Relaxed structures: SiO2

In SiO2, one Si atom in 12 was replaced by Fe, Se or Sb. All runs used one cell of 36 atoms, in which the atoms and the lattice relaxed.

SiO2 (P6322), relaxed in r2SCAN (VASP):
{"group": "P6_322", "cell": {"a": 5.048, "c": 8.567}, "sites": [["O", "2c", "1/3", "2/3", 0.25], ["O", "6g", 0, 0.4158, 0], ["Si", "4f", "1/3", "2/3", 0.063]]}

Fe substituting for Si in SiO2 (P6322), 1 in 12, spin-polarized, relaxed in r2SCAN (VASP):
{"group": "P3", "cell": {"a": 8.747, "c": 8.671}, "sites": [["Fe", "1a", 0, 0, 0.9362], ["O", "1a", 0, 0, 0.7298], ["O", "1b", "1/3", "2/3", 0.7551], ["O", "1c", "2/3", "1/3", 0.7499], ["O", "3d", 0.0549, 0.8608, 0.4803], ["O", "3d", 0.1389, 0.6119, 0.5089], ["O", "3d", 0.1936, 0.7217, 0.0019], ["O", "3d", 0.215, 0.1411, 0.0125], ["O", "3d", 0.3581, 0.3573, 0.2517], ["O", "3d", 0.4719, 0.2776, 0.503], ["O", "3d", 0.5388, 0.4031, 0.9974], ["Si", "1a", 0, 0, 0.5436], ["Si", "1b", "1/3", "2/3", 0.5704], ["Si", "1b", "1/3", "2/3", 0.9397], ["Si", "1c", "2/3", "1/3", 0.5651], ["Si", "1c", "2/3", "1/3", 0.9344], ["Si", "3d", 0.3391, 0.3388, 0.4357], ["Si", "3d", 0.3457, 0.3433, 0.0672]]}

Fe substituting for Si in SiO2 (P6322), 1 in 12, spin-polarized, relaxed in PBEsol (VASP):
{"group": "P3", "cell": {"a": 8.801, "c": 8.699}, "sites": [["Fe", "1c", "2/3", "1/3", 0.9368], ["O", "1a", 0, 0, 0.7545], ["O", "1b", "1/3", "2/3", 0.7499], ["O", "1c", "2/3", "1/3", 0.7318], ["O", "3d", 0.023, 0.6889, 0.2515], ["O", "3d", 0.0543, 0.8601, 0.5082], ["O", "3d", 0.139, 0.6116, 0.5028], ["O", "3d", 0.1943, 0.1398, 0.0016], ["O", "3d", 0.2044, 0.7349, 0.9976], ["O", "3d", 0.4729, 0.279, 0.4818], ["O", "3d", 0.5253, 0.4043, 0.0116], ["Si", "1a", 0, 0, 0.5695], ["Si", "1a", 0, 0, 0.9393], ["Si", "1b", "1/3", "2/3", 0.5648], ["Si", "1b", "1/3", "2/3", 0.9348], ["Si", "1c", "2/3", "1/3", 0.5451], ["Si", "3d", 0.0053, 0.6716, 0.436], ["Si", "3d", 0.0114, 0.676, 0.0668]]}

Se substituting for Si in SiO2 (P6322), 1 in 12, relaxed in r2SCAN (VASP):
{"group": "P3", "cell": {"a": 8.629, "c": 8.807}, "sites": [["O", "1a", 0, 0, 0.2585], ["O", "1b", "1/3", "2/3", 0.3023], ["O", "1c", "2/3", "1/3", 0.2397], ["O", "3d", 0.0634, 0.1989, 0.5017], ["O", "3d", 0.1379, 0.5297, 0.5574], ["O", "3d", 0.1956, 0.0501, 0.0165], ["O", "3d", 0.1987, 0.4719, 0.933], ["O", "3d", 0.3337, 0.0632, 0.7475], ["O", "3d", 0.4695, 0.1912, 0.481], ["O", "3d", 0.5315, 0.1334, 0.9963], ["Se", "1b", "1/3", "2/3", 0.0391], ["Si", "1a", 0, 0, 0.0778], ["Si", "1a", 0, 0, 0.4409], ["Si", "1b", "1/3", "2/3", 0.4816], ["Si", "1c", "2/3", "1/3", 0.0592], ["Si", "1c", "2/3", "1/3", 0.4222], ["Si", "3d", 0.3337, 0.0105, 0.5701], ["Si", "3d", 0.3351, 0.0161, 0.9227]]}

Se substituting for Si in SiO2 (P6322), 1 in 12, relaxed in PBEsol (VASP):
{"group": "P3", "cell": {"a": 8.702, "c": 8.823}, "sites": [["O", "1a", 0, 0, 0.257], ["O", "1b", "1/3", "2/3", 0.2956], ["O", "1c", "2/3", "1/3", 0.2408], ["O", "3d", 0.0619, 0.1982, 0.5006], ["O", "3d", 0.1385, 0.5293, 0.5503], ["O", "3d", 0.1963, 0.054, 0.0147], ["O", "3d", 0.1985, 0.4696, 0.9406], ["O", "3d", 0.3342, 0.058, 0.7476], ["O", "3d", 0.4699, 0.1918, 0.4823], ["O", "3d", 0.5306, 0.1342, 0.9974], ["Se", "1b", "1/3", "2/3", 0.049], ["Si", "1a", 0, 0, 0.0755], ["Si", "1a", 0, 0, 0.4398], ["Si", "1b", "1/3", "2/3", 0.4772], ["Si", "1c", "2/3", "1/3", 0.0595], ["Si", "1c", "2/3", "1/3", 0.4237], ["Si", "3d", 0.3336, 0.0099, 0.569], ["Si", "3d", 0.3345, 0.0147, 0.9247]]}

Sb substituting for Si in SiO2 (P6322), 1 in 12, spin-polarized, relaxed in r2SCAN (VASP):
{"group": "P3", "cell": {"a": 8.756, "c": 8.761}, "sites": [["O", "1a", 0, 0, 0.2528], ["O", "1b", "1/3", "2/3", 0.2978], ["O", "1c", "2/3", "1/3", 0.2398], ["O", "3d", 0.0551, 0.1947, 0.4964], ["O", "3d", 0.1414, 0.5238, 0.5481], ["O", "3d", 0.1871, 0.4477, 0.954], ["O", "3d", 0.1986, 0.0741, 0.0093], ["O", "3d", 0.3325, 0.0575, 0.746], ["O", "3d", 0.474, 0.1878, 0.4814], ["O", "3d", 0.5253, 0.1389, 0.9964], ["Sb", "1b", "1/3", "2/3", 0.0641], ["Si", "1a", 0, 0, 0.0703], ["Si", "1a", 0, 0, 0.4357], ["Si", "1b", "1/3", "2/3", 0.4824], ["Si", "1c", "2/3", "1/3", 0.0576], ["Si", "1c", "2/3", "1/3", 0.4226], ["Si", "3d", 0.3297, 0.0208, 0.926], ["Si", "3d", 0.3325, 0.0111, 0.5681]]}

Sb substituting for Si in SiO2 (P6322), 1 in 12, spin-polarized, relaxed in PBEsol (VASP):
{"group": "P3", "cell": {"a": 8.813, "c": 8.79}, "sites": [["O", "1a", 0, 0, 0.7044], ["O", "1b", "1/3", "2/3", 0.7596], ["O", "1c", "2/3", "1/3", 0.7478], ["O", "3d", 0.048, 0.8568, 0.4535], ["O", "3d", 0.1411, 0.6202, 0.518], ["O", "3d", 0.1913, 0.7187, 0.003], ["O", "3d", 0.2215, 0.1466, 0.0433], ["O", "3d", 0.3899, 0.3892, 0.2538], ["O", "3d", 0.4724, 0.2792, 0.5041], ["O", "3d", 0.544, 0.4095, 0.9916], ["Sb", "1a", 0, 0, 0.9359], ["Si", "1a", 0, 0, 0.5195], ["Si", "1b", "1/3", "2/3", 0.5765], ["Si", "1b", "1/3", "2/3", 0.9421], ["Si", "1c", "2/3", "1/3", 0.5647], ["Si", "1c", "2/3", "1/3", 0.9307], ["Si", "3d", 0.3448, 0.3439, 0.4323], ["Si", "3d", 0.3583, 0.3542, 0.0732]]}
